Relaxed structures: In2Te3

A second layer was laid on a sheet of In2Te3, in different stackings. The atoms and the in-plane lattice relaxed, and the threefold axis kept the layers from sliding.

A sheet of In2Te3, unstable to distortion according to a learned potential, relaxed in PBE+D3(BJ) (VASP):
5
Lattice="4.2084 0 0 -2.1042 3.6446 0 0 0 19.883" pbc="T T F"
Te 0 2.43 6.41
In 2.104 1.215 7.954
Te 0 0 9.942
In 0 2.43 11.929
Te 2.104 1.215 13.473

A sheet of In2Te3, two layers, parallel, Te over In, relaxed in PBE+D3(BJ) (VASP):
10
Lattice="4.2364 0 0 -2.1182 3.6688 0 0 0 30.1228" pbc="T T F"
Te 2.118 1.223 6.701
In 0 0 8.214
Te 0 2.446 10.212
In 2.118 1.223 12.122
Te 0 0 13.702
Te 2.118 1.223 16.421
In 0 0 18.001
Te 0 2.446 19.911
In 2.118 1.223 21.909
Te 0 0 23.422

A sheet of In2Te3, two layers, parallel, Te over Te, relaxed in PBE+D3(BJ) (VASP):
10
Lattice="4.2108 0 0 -2.1054 3.6466 0 0 0 30.8228" pbc="T T F"
Te 2.105 1.216 6.504
In 0 0 8.043
Te 0 2.431 10.03
In 2.105 1.216 12.003
Te 0 0 13.561
Te 0 0 17.262
In 0 2.431 18.82
Te 2.105 1.216 20.793
In 0 0 22.78
Te 0 2.431 24.319

A sheet of In2Te3, two layers, parallel, Te over a deeper Te, relaxed in PBE+D3(BJ) (VASP):
10
Lattice="4.2662 0 0 -2.1331 3.6947 0 0 0 30.1228" pbc="T T F"
Te 2.133 1.232 6.905
In 0 0 8.395
Te 0 2.463 10.406
In 2.133 1.232 12.275
Te 0 0 13.834
Te 0 2.463 16.289
In 2.133 1.232 17.847
Te 0 0 19.717
In 0 2.463 21.728
Te 2.133 1.232 23.218

A sheet of In2Te3, two layers, turned 180°, Te over Te, relaxed in PBE+D3(BJ) (VASP):
10
Lattice="4.2073 0 0 -2.1036 3.6436 0 0 0 30.8228" pbc="T T F"
Te 2.104 1.215 6.43
In 0 0 7.976
Te 0 2.429 9.959
In 2.104 1.215 11.941
Te 0 0 13.489
Te 0 0 17.334
In 2.104 1.215 18.882
Te 0 2.429 20.864
In 0 0 22.847
Te 2.104 1.215 24.393
